AgTaWMo (Cmm2)

This crystal was built from TiTaWMo (Cmm2; itself made from TaMo by substitution) by replacing Ti by Ag.

r2SCAN: meta-GGA DFT, gave the structure
HSE06: hybrid DFT, relaxed for itself

Computing times, on virtual CPUs of a shared Intel Xeon server
Method | k-points | One run
r2SCAN | 15×15×5 | 2.4 min on 1 CPU
r2SCAN+SOC | 15×15×5 | 3.2 min on 2 CPUs
HSE06 | 12×12×4 | 90 s on 4 CPUs
PBEsol+DMFT (w2dynamics) | 16×16×4 | not given
One run is the wall time to compute the 4-atom cell from scratch, at fixed geometry with those k-points, plus any analysis of its bands, orbitals and charges, which differs between methods. DMFT's k-points and times are for primitive cells, which can have fewer atoms, and one run covers its bands and all the iterations of its loop.

The plasma energy is the unscreened one, from the bands' slopes on the Fermi surface, which was sampled on a fine grid of its own, and not on the k-mesh. It is not the plasmon's energy, which is shifted by transitions between bands. Among metals that have been measured, Drude fits to optical data mostly come within 10% of such values for simple and noble metals. They are up to about 40% lower for transition metals and their compounds, and lower still for strongly correlated ones. The mean over directions is a root mean square. Spin-orbit coupling can matter with Ta and W: in tests on metals with 5d elements, it lowered the plasma energy by 5% typically and 17% at most. The resistivity is only the part that phonons cause in a perfect, ordered crystal, by the Boltzmann equation with harmonic phonons and no thermal expansion. In tests, half of 74 compounds measured 1.1 to 2 times r2SCAN's value, or 1.2 to 2.1 times PBEsol's, in part from their defects. A quarter measured more, carbides often several times as much, and a few about a third less than was computed. Spin-orbit coupling is left out, and can matter with Ta or W: in tests with Ta, W, Re, Ir and Pt, leaving it out put the resistivity 4 to 36% low. The mean over directions is the inverse of the mean conductivity, and is near a polycrystal's value. HSE06 tends to make a metal's bands too wide and its moments too large, so a GGA is often nearer to measurement.

The crystal is orthorhombic (Cmm2). Its primitive cell in extended XYZ format, in Å:
4
Lattice="1.6102 -2.2074 0 1.6102 2.2074 0 0 0 9.3302" pbc="T T T"
Ag 1.61 0 6.997
Mo 0 0 0.035
Ta 1.61 0 2.328
W 0 0 4.635

At 0 K, r2SCAN finds no imaginary vibration in a supercell of 200 atoms. In r2SCAN it is unstable against its elements.

Property | Method and value
Formation energy (eV/atom) | r2SCAN gives 0.267, HSE06 gives 0.305
Volume per atom (Å³) | r2SCAN gives 16.58, HSE06 gives 16.54
Resistivity from phonons at 300 K (mean over directions), in μΩ cm | r2SCAN gives 21.8
Drude plasma energy (mean over directions), in eV | r2SCAN gives 5.97

It has no band gap in r2SCAN, and the states at the Fermi level are mainly Mo d and W d. It has none in HSE06 either. Dynamical mean-field theory (PBEsol+DMFT in w2dynamics; U = 3.2 eV and J = 0.53 eV on Mo d) describes the paramagnet at 600 K. Such results depend on U and J. The paramagnet is a Fermi liquid. It has a mass enhancement of 1.1 and no large unscreened d moment.